Relaxed structures: C2N4O4S3

Hydrostatic pressure was applied to C2N4O4S3. The atoms and the lattice relaxed at each pressure.

C2N4O4S3 (C2/c), relaxed in HSE06+D3(BJ) (our DFT code):
{"group": "C2/c", "cell": {"a": 13.87, "b": 8.426, "c": 8.509, "beta": 126.82}, "sites": [["C", "8f", 0.0499, 0.0334, 0.7518], ["N", "8f", 0.0994, 0.283, 0.2592], ["N", "8f", 0.1087, 0.1852, 0.7726], ["O", "8f", 0.1204, 0.2819, 0.8875], ["O", "8f", 0.147, 0.1991, 0.6768], ["S", "4e", 0, 0.3758, 0.25], ["S", "8f", 0.1388, 0.1089, 0.2543]]}

C2N4O4S3 (C2/c), relaxed in LDA (CP2K):
{"group": "C2/c", "cell": {"a": 13.27, "b": 8.23, "c": 8.167, "beta": 126.84}, "sites": [["C", "8f", 0.0505, 0.0317, 0.352], ["N", "8f", 0.1028, 0.292, 0.9464], ["N", "8f", 0.1106, 0.184, 0.4509], ["O", "8f", 0.1231, 0.2889, 0.3577], ["O", "8f", 0.1528, 0.1934, 0.6336], ["S", "4e", 0, 0.389, 0.75], ["S", "8f", 0.1407, 0.1136, 0.0352]]}

C2N4O4S3 (C2/c), at 1.5 GPa, relaxed in r2SCAN+D3(BJ) (our DFT code):
{"group": "C2/c", "cell": {"a": 13.252, "b": 8.228, "c": 8.084, "beta": 126.28}, "sites": [["C", "8f", 0.0508, 0.0326, 0.3513], ["N", "8f", 0.1034, 0.292, 0.946], ["N", "8f", 0.1105, 0.1877, 0.4509], ["O", "8f", 0.1241, 0.2905, 0.3571], ["O", "8f", 0.1495, 0.1993, 0.6315], ["S", "4e", 0, 0.3869, 0.75], ["S", "8f", 0.1425, 0.1131, 0.031]]}

C2N4O4S3 (C2/c), at 1.5 GPa, relaxed in HSE06+D3(BJ) (our DFT code):
{"group": "C2/c", "cell": {"a": 13.468, "b": 8.206, "c": 8.146, "beta": 126.85}, "sites": [["C", "8f", 0.0509, 0.0339, 0.3504], ["N", "8f", 0.102, 0.2896, 0.9438], ["N", "8f", 0.1104, 0.189, 0.4493], ["O", "8f", 0.1233, 0.2898, 0.3557], ["O", "8f", 0.1488, 0.2018, 0.6273], ["S", "4e", 0, 0.3848, 0.75], ["S", "8f", 0.1425, 0.1113, 0.0294]]}

C2N4O4S3 (C2/c), at 1.5 GPa, relaxed in LDA (CP2K):
{"group": "C2/c", "cell": {"a": 12.851, "b": 8.077, "c": 7.909, "beta": 125.84}, "sites": [["C", "8f", 0.0511, 0.031, 0.3537], ["N", "8f", 0.1048, 0.2976, 0.9492], ["N", "8f", 0.1114, 0.1856, 0.4542], ["O", "8f", 0.125, 0.2937, 0.3597], ["O", "8f", 0.1534, 0.1938, 0.641], ["S", "4e", 0, 0.3963, 0.75], ["S", "8f", 0.1435, 0.1162, 0.0395]]}

C2N4O4S3 (C2/c), at 3 GPa, relaxed in r2SCAN+D3(BJ) (our DFT code):
{"group": "C2/c", "cell": {"a": 12.931, "b": 8.11, "c": 7.901, "beta": 125.62}, "sites": [["C", "8f", 0.0513, 0.032, 0.3526], ["N", "8f", 0.1044, 0.2963, 0.9486], ["N", "8f", 0.1112, 0.1885, 0.4535], ["O", "8f", 0.1255, 0.294, 0.359], ["O", "8f", 0.1505, 0.199, 0.6374], ["S", "4e", 0, 0.3924, 0.75], ["S", "8f", 0.1443, 0.1151, 0.0346]]}

C2N4O4S3 (C2/c), at 3 GPa, relaxed in HSE06+D3(BJ) (our DFT code):
{"group": "C2/c", "cell": {"a": 13.092, "b": 8.085, "c": 7.937, "beta": 126.06}, "sites": [["C", "8f", 0.0514, 0.0327, 0.3519], ["N", "8f", 0.1032, 0.2946, 0.9466], ["N", "8f", 0.1112, 0.1894, 0.4523], ["O", "8f", 0.1248, 0.293, 0.3577], ["O", "8f", 0.1498, 0.201, 0.6337], ["S", "4e", 0, 0.391, 0.75], ["S", "8f", 0.1442, 0.114, 0.0333]]}

C2N4O4S3 (C2/c), at 3 GPa, relaxed in LDA (CP2K):
{"group": "C2/c", "cell": {"a": 12.577, "b": 7.979, "c": 7.747, "beta": 125.22}, "sites": [["C", "8f", 0.0515, 0.031, 0.3548], ["N", "8f", 0.1059, 0.3006, 0.9514], ["N", "8f", 0.1118, 0.187, 0.4564], ["O", "8f", 0.1262, 0.2974, 0.3615], ["O", "8f", 0.1538, 0.1941, 0.6461], ["S", "4e", 0, 0.4002, 0.75], ["S", "8f", 0.1453, 0.1173, 0.0428]]}

C2N4O4S3 (C2/c), at 4.5 GPa, relaxed in r2SCAN+D3(BJ) (our DFT code):
{"group": "C2/c", "cell": {"a": 12.684, "b": 8.025, "c": 7.767, "beta": 125.1}, "sites": [["C", "8f", 0.0515, 0.0313, 0.3536], ["N", "8f", 0.1052, 0.2997, 0.9507], ["N", "8f", 0.1116, 0.1889, 0.4555], ["O", "8f", 0.1265, 0.2965, 0.3607], ["O", "8f", 0.1511, 0.1982, 0.6418], ["S", "4e", 0, 0.3965, 0.75], ["S", "8f", 0.1454, 0.1167, 0.0375]]}

C2N4O4S3 (C2/c), at 4.5 GPa, relaxed in HSE06+D3(BJ) (our DFT code):
{"group": "C2/c", "cell": {"a": 12.818, "b": 7.998, "c": 7.79, "beta": 125.5}, "sites": [["C", "8f", 0.0517, 0.0319, 0.353], ["N", "8f", 0.1039, 0.2981, 0.9489], ["N", "8f", 0.1117, 0.1897, 0.4545], ["O", "8f", 0.1259, 0.2954, 0.3595], ["O", "8f", 0.1504, 0.2003, 0.6385], ["S", "4e", 0, 0.3954, 0.75], ["S", "8f", 0.1455, 0.1158, 0.0363]]}

C2N4O4S3 (C2/c), at 4.5 GPa, relaxed in LDA (CP2K):
{"group": "C2/c", "cell": {"a": 12.363, "b": 7.903, "c": 7.627, "beta": 124.73}, "sites": [["C", "8f", 0.0518, 0.0307, 0.8557], ["N", "8f", 0.1067, 0.303, 0.4532], ["N", "8f", 0.1121, 0.1877, 0.9579], ["O", "8f", 0.1272, 0.2999, 0.8625], ["O", "8f", 0.1542, 0.1941, 0.1497], ["S", "4e", 0, 0.4033, 0.25], ["S", "8f", 0.1466, 0.1183, 0.5454]]}
